Relaxed structures: FeBr2

Sheets with different numbers of (0001) layers were taken from layered FeBr2, stacked as in the bulk. Each sheet stands free in vacuum, and its atoms and in-plane lattice relaxed.

FeBr2 (P-3m1), spin-polarized, relaxed in r2SCAN+rVV10 (VASP):
{"group": "P-3m1", "cell": {"a": 3.702, "c": 6.213}, "sites": [["Br", "2d", "1/3", "2/3", 0.2395], ["Fe", "1a", 0, 0, 0]]}

A sheet of FeBr2 (P-3m1), 1 layer, spin-polarized, relaxed in r2SCAN+rVV10 (VASP):
3
Lattice="3.7005 0 0 -1.8503 3.2047 0 0 0 16.0147" pbc="T T F"
Br 1.85 1.068 6.516
Fe 0 0 8.007
Br 0 2.136 9.499

A sheet of FeBr2 (P-3m1), 2 layers, spin-polarized, relaxed in r2SCAN+rVV10 (VASP):
6
Lattice="3.7005 0 0 -1.8503 3.2047 0 0 0 22.2288" pbc="T T F"
Br 1.85 1.068 6.496
Fe 0 0 7.987
Br 0 2.136 9.477
Br 1.85 1.068 12.752
Fe 0 0 14.242
Br 0 2.136 15.733

A sheet of FeBr2 (P-3m1), 4 layers, spin-polarized, relaxed in r2SCAN+rVV10 (VASP):
12
Lattice="3.7008 0 0 -1.8504 3.205 0 0 0 34.6569" pbc="T T F"
Br 1.85 1.068 6.489
Fe 0 0 7.98
Br 0 2.137 9.469
Br 1.85 1.068 12.726
Fe 0 0 14.215
Br 0 2.137 15.704
Br 1.85 1.068 18.953
Fe 0 0 20.442
Br 0 2.137 21.931
Br 1.85 1.068 25.187
Fe 0 0 26.677
Br 0 2.137 28.168
